Relaxed structures: Hg5Se3Te2

In Hg5Se3Te2, every Hg atom was replaced by Zn, Cd or Pb. Each began in the structure of Hg5Se3Te2, and the atoms and the lattice relaxed within its symmetry.

Hg5Se3Te2 (Imm2), relaxed in HSE06:
{"group": "Imm2", "cell": {"a": 4.482, "b": 22.402, "c": 6.322}, "sites": [["Hg", "2b", 0, 0.5, 0.0038], ["Hg", "4d", 0, 0.0984, 0.9837], ["Hg", "4d", 0, 0.2935, 0.0142], ["Se", "2a", 0, 0, 0.7447], ["Se", "4d", 0, 0.2, 0.7513], ["Te", "4d", 0, 0.3968, 0.7516]]}

Zn5Se3Te2 (Imm2), relaxed in r2SCAN:
{"group": "Imm2", "cell": {"a": 4.14, "b": 20.678, "c": 5.833}, "sites": [["Se", "2a", 0, 0, 0.7476], ["Se", "4d", 0, 0.2007, 0.7504], ["Te", "4d", 0, 0.3972, 0.751], ["Zn", "2b", 0, 0.5, 0.0133], ["Zn", "4d", 0, 0.0998, 0.9788], ["Zn", "4d", 0, 0.2935, 0.0143]]}

Zn5Se3Te2 (Imm2), relaxed in PBEsol:
{"group": "Imm2", "cell": {"a": 4.113, "b": 20.54, "c": 5.796}, "sites": [["Se", "2a", 0, 0, 0.7473], ["Se", "4d", 0, 0.2006, 0.7503], ["Te", "4d", 0, 0.3971, 0.7511], ["Zn", "2b", 0, 0.5, 0.013], ["Zn", "4d", 0, 0.0997, 0.9788], ["Zn", "4d", 0, 0.2934, 0.0145]]}

Zn5Se3Te2 (Imm2), relaxed in HSE06:
{"group": "Imm2", "cell": {"a": 4.162, "b": 20.792, "c": 5.87}, "sites": [["Se", "2a", 0, 0, 0.2524], ["Se", "4d", 0, 0.2007, 0.2497], ["Te", "4d", 0, 0.3973, 0.2489], ["Zn", "2b", 0, 0.5, 0.9868], ["Zn", "4d", 0, 0.0998, 0.0209], ["Zn", "4d", 0, 0.2935, 0.9859]]}

Cd5Se3Te2 (Imm2), held on the lattice of Hg5Se3Te2, relaxed in r2SCAN:
{"group": "Imm2", "cell": {"a": 4.491, "b": 22.43, "c": 6.316}, "sites": [["Cd", "2a", 0, 0, 0.0109], ["Cd", "4d", 0, 0.2063, 0.0146], ["Cd", "4d", 0, 0.4004, 0.9801], ["Se", "2b", 0, 0.5, 0.7466], ["Se", "4d", 0, 0.2994, 0.7501], ["Te", "4d", 0, 0.1029, 0.7515]]}

Cd5Se3Te2 (Imm2), held on the lattice of Hg5Se3Te2, relaxed in PBEsol:
{"group": "Imm2", "cell": {"a": 4.452, "b": 22.23, "c": 6.264}, "sites": [["Cd", "2a", 0, 0, 0.0107], ["Cd", "4d", 0, 0.2062, 0.0143], ["Cd", "4d", 0, 0.4004, 0.9804], ["Se", "2b", 0, 0.5, 0.7465], ["Se", "4d", 0, 0.2995, 0.7501], ["Te", "4d", 0, 0.1029, 0.7516]]}

Cd5Se3Te2 (Imm2), held on the lattice of Hg5Se3Te2, relaxed in HSE06:
{"group": "Imm2", "cell": {"a": 4.482, "b": 22.402, "c": 6.322}, "sites": [["Cd", "2b", 0, 0.5, 0.0109], ["Cd", "4d", 0, 0.0997, 0.9805], ["Cd", "4d", 0, 0.2939, 0.0139], ["Se", "2a", 0, 0, 0.7469], ["Se", "4d", 0, 0.2006, 0.7502], ["Te", "4d", 0, 0.3972, 0.7515]]}
